Relaxed structures: CdZnTe2

Films of CdZnTe2 with (110) faces were cut to different thicknesses. Each has the bulk's composition, and bare surfaces. Indices refer to the conventional cell of the ordered crystal (Pmc21). On the hexagonal axes of the simpler crystal in which Zn and Cd aren't told apart, (110) is of the type {10-10}. The in-plane lattice was held at the bulk's, and all atoms relaxed.

The (110) surface of CdZnTe2 (Pmc21), 3.8 Å film, relaxed in HSE06 (VASP):
8
Lattice="7.366 0 0 0 8.9771 0 0 0 14.3669" pbc="T T F"
Te 2.694 3.429 6.142
Te 2.494 7.752 6.295
Cd 3.876 1.074 7.047
Zn 3.826 5.618 6.979
Cd 0.193 3.373 7.32
Zn 0.143 7.806 7.388
Te 6.177 5.672 8.072
Te 6.377 1.018 8.225

The (110) surface of CdZnTe2 (Pmc21), 3.8 Å film, relaxed in PBEsol (VASP):
8
Lattice="7.2891 0 0 0 8.8717 0 0 0 14.3669" pbc="T T F"
Te 2.67 3.39 6.123
Te 2.462 7.659 6.286
Zn 3.785 5.552 6.979
Cd 3.839 1.061 7.054
Cd 0.195 3.333 7.313
Zn 0.14 7.714 7.387
Te 6.107 5.607 8.081
Te 6.314 1.005 8.244

The (110) surface of CdZnTe2 (Pmc21), 3.8 Å film, relaxed in r2SCAN (VASP):
8
Lattice="7.3531 0 0 0 8.9532 0 0 0 14.3669" pbc="T T F"
Te 2.7 3.427 6.14
Te 2.484 7.725 6.31
Zn 3.816 5.605 6.984
Cd 3.867 1.071 7.062
Cd 0.191 3.364 7.305
Zn 0.14 7.783 7.383
Te 6.161 5.663 8.057
Te 6.376 1.008 8.227

The (110) surface of CdZnTe2 (Pmc21), 11.5 Å film, relaxed in HSE06 (VASP):
24
Lattice="7.366 0 0 0 8.9771 0 0 0 22.026" pbc="T T F"
Te 2.947 3.45 6.263
Te 2.71 7.715 6.272
Cd 0.361 3.366 7.083
Zn 0.343 7.808 7.19
Cd 3.524 1.06 7.64
Zn 3.5 5.616 7.681
Te 6.279 5.672 7.712
Te 6.438 1.017 7.909
Te 2.774 5.649 10.278
Te 2.592 0.996 10.351
Cd 7.289 5.598 10.396
Zn 7.281 1.053 10.468
Cd 3.606 3.296 11.63
Zn 3.598 7.84 11.558
Te 6.457 3.245 11.748
Te 6.275 7.898 11.675
Te 2.755 7.876 14.117
Te 2.596 3.221 14.314
Zn 7.183 3.277 14.345
Cd 7.207 7.834 14.386
Zn 4.026 1.086 14.836
Cd 4.044 5.528 14.943
Te 6.393 1.179 15.754
Te 6.63 5.444 15.763

The (110) surface of CdZnTe2 (Pmc21), 11.5 Å film, relaxed in PBEsol (VASP):
24
Lattice="7.2891 0 0 0 8.8717 0 0 0 22.026" pbc="T T F"
Te 2.936 3.42 6.299
Te 2.683 7.616 6.312
Cd 0.382 3.322 7.168
Zn 0.345 7.715 7.256
Cd 3.475 1.05 7.679
Zn 3.459 5.551 7.732
Te 6.195 5.606 7.731
Te 6.357 1.002 7.955
Te 2.749 5.583 10.288
Te 2.559 0.988 10.358
Cd 7.214 5.532 10.381
Zn 7.204 1.037 10.475
Cd 3.57 3.257 11.645
Zn 3.56 7.753 11.551
Te 6.393 3.206 11.738
Te 6.203 7.802 11.668
Te 2.713 7.788 14.071
Te 2.55 3.183 14.295
Zn 7.103 3.238 14.294
Cd 7.119 7.74 14.347
Zn 3.989 1.074 14.77
Cd 4.027 5.467 14.858
Te 6.327 1.173 15.714
Te 6.58 5.37 15.727

The (110) surface of CdZnTe2 (Pmc21), 11.5 Å film, relaxed in r2SCAN (VASP):
24
Lattice="7.3531 0 0 0 8.9532 0 0 0 22.026" pbc="T T F"
Te 2.956 3.453 6.271
Te 2.693 7.696 6.28
Cd 0.377 3.366 7.119
Zn 0.344 7.796 7.216
Cd 3.51 1.061 7.656
Zn 3.488 5.613 7.687
Te 6.257 5.673 7.699
Te 6.426 1.017 7.924
Te 2.777 5.635 10.276
Te 2.581 0.988 10.362
Cd 7.278 5.587 10.38
Zn 7.27 1.055 10.471
Cd 3.602 3.283 11.646
Zn 3.593 7.815 11.555
Te 6.257 7.882 11.664
Te 6.453 3.235 11.75
Te 2.75 7.853 14.102
Te 2.581 3.197 14.327
Zn 7.164 3.257 14.339
Cd 7.187 7.809 14.37
Zn 4.021 1.075 14.81
Cd 4.054 5.504 14.907
Te 6.369 1.174 15.746
Te 6.633 5.417 15.755
